Relaxed structures: Sn4S5Se3

Biaxial strain was applied to Sn4S5Se3 in the (0001) plane. Positive strain is tensile. The atoms and the rest of the lattice relaxed, so that the only stress is the imposed one.

Sn4S5Se3 (P3m1), relaxed in PBE+D3(BJ) (VASP):
{"group": "P3m1", "cell": {"a": 3.73, "c": 23.647}, "sites": [["S", "1b", "1/3", "2/3", 0.5035], ["S", "1b", "1/3", "2/3", 0.7463], ["S", "1b", "1/3", "2/3", 0.9997], ["S", "1c", "2/3", "1/3", 0.1232], ["S", "1c", "2/3", "1/3", 0.6269], ["Se", "1a", 0, 0, 0.3816], ["Se", "1a", 0, 0, 0.8768], ["Se", "1b", "1/3", "2/3", 0.2439], ["Sn", "1a", 0, 0, 0.0615], ["Sn", "1a", 0, 0, 0.5654], ["Sn", "1c", "2/3", "1/3", 0.3129], ["Sn", "1c", "2/3", "1/3", 0.8083]]}

Sn4S5Se3 (P3m1), -0.5% biaxial strain in the (0001) plane, relaxed in PBE+D3(BJ) (VASP):
{"group": "P3m1", "cell": {"a": 3.711, "c": 23.742}, "sites": [["S", "1b", "1/3", "2/3", 0.5034], ["S", "1b", "1/3", "2/3", 0.7464], ["S", "1b", "1/3", "2/3", 0.9996], ["S", "1c", "2/3", "1/3", 0.1232], ["S", "1c", "2/3", "1/3", 0.6268], ["Se", "1a", 0, 0, 0.3816], ["Se", "1a", 0, 0, 0.8769], ["Se", "1b", "1/3", "2/3", 0.2439], ["Sn", "1a", 0, 0, 0.0615], ["Sn", "1a", 0, 0, 0.5653], ["Sn", "1c", "2/3", "1/3", 0.3129], ["Sn", "1c", "2/3", "1/3", 0.8084]]}

Sn4S5Se3 (P3m1), -1% biaxial strain in the (0001) plane, relaxed in PBE+D3(BJ) (VASP):
{"group": "P3m1", "cell": {"a": 3.692, "c": 23.837}, "sites": [["S", "1b", "1/3", "2/3", 0.5033], ["S", "1b", "1/3", "2/3", 0.7464], ["S", "1b", "1/3", "2/3", 0.9996], ["S", "1c", "2/3", "1/3", 0.1232], ["S", "1c", "2/3", "1/3", 0.6268], ["Se", "1a", 0, 0, 0.3816], ["Se", "1a", 0, 0, 0.877], ["Se", "1b", "1/3", "2/3", 0.244], ["Sn", "1a", 0, 0, 0.0615], ["Sn", "1a", 0, 0, 0.5653], ["Sn", "1c", "2/3", "1/3", 0.3129], ["Sn", "1c", "2/3", "1/3", 0.8084]]}

Sn4S5Se3 (P3m1), -1.5% biaxial strain in the (0001) plane, relaxed in PBE+D3(BJ) (VASP):
{"group": "P3m1", "cell": {"a": 3.674, "c": 23.925}, "sites": [["S", "1b", "1/3", "2/3", 0.5033], ["S", "1b", "1/3", "2/3", 0.7463], ["S", "1b", "1/3", "2/3", 0.9996], ["S", "1c", "2/3", "1/3", 0.1233], ["S", "1c", "2/3", "1/3", 0.6268], ["Se", "1a", 0, 0, 0.3817], ["Se", "1a", 0, 0, 0.877], ["Se", "1b", "1/3", "2/3", 0.244], ["Sn", "1a", 0, 0, 0.0615], ["Sn", "1a", 0, 0, 0.5652], ["Sn", "1c", "2/3", "1/3", 0.3129], ["Sn", "1c", "2/3", "1/3", 0.8084]]}

Sn4S5Se3 (P3m1), -1.5% biaxial strain in the (0001) plane, other dimensions held, relaxed in PBE+D3(BJ) (VASP):
{"group": "P3m1", "cell": {"a": 3.674, "c": 23.646}, "sites": [["S", "1b", "1/3", "2/3", 0.5028], ["S", "1b", "1/3", "2/3", 0.7456], ["S", "1b", "1/3", "2/3", 0.9989], ["S", "1c", "2/3", "1/3", 0.1239], ["S", "1c", "2/3", "1/3", 0.6276], ["Se", "1a", 0, 0, 0.3824], ["Se", "1a", 0, 0, 0.8776], ["Se", "1b", "1/3", "2/3", 0.2432], ["Sn", "1a", 0, 0, 0.0615], ["Sn", "1a", 0, 0, 0.5654], ["Sn", "1c", "2/3", "1/3", 0.3129], ["Sn", "1c", "2/3", "1/3", 0.8083]]}
